Relaxed structures: ZnInGaSe2Te2

In ZnInGaSe2Te2, every In atom was replaced by Al, Y or Tl. Each began in the structure of ZnInGaSe2Te2, and the atoms and the lattice relaxed within its symmetry.

ZnTlGaSe2Te2 (C2), relaxed in r2SCAN (GPAW):
{"group": "C2", "cell": {"a": 8.366, "b": 11.415, "c": 6.051, "beta": 133.7}, "sites": [["Ga", "2b", 0, 0.2363, 0.5], ["Se", "4c", 0.23, 0.1335, 0.9876], ["Te", "4c", 0.2149, 0.8551, 0.4638], ["Tl", "2a", 0, 0.4946, 0], ["Zn", "2a", 0, 0.0043, 0]]}

ZnTlGaSe2Te2 (C2), held on the lattice of ZnInGaSe2Te2, relaxed in PBEsol (VASP) (doubtful):
{"group": "C2", "cell": {"a": 8.21, "b": 11.318, "c": 5.927, "beta": 133.75}, "sites": [["Ga", "2b", 0, 0.2367, 0.5], ["Se", "4c", 0.2368, 0.1368, 0.0026], ["Te", "4c", 0.2053, 0.8515, 0.4626], ["Tl", "2a", 0, 0.4952, 0], ["Zn", "2a", 0, 0.0037, 0]]}
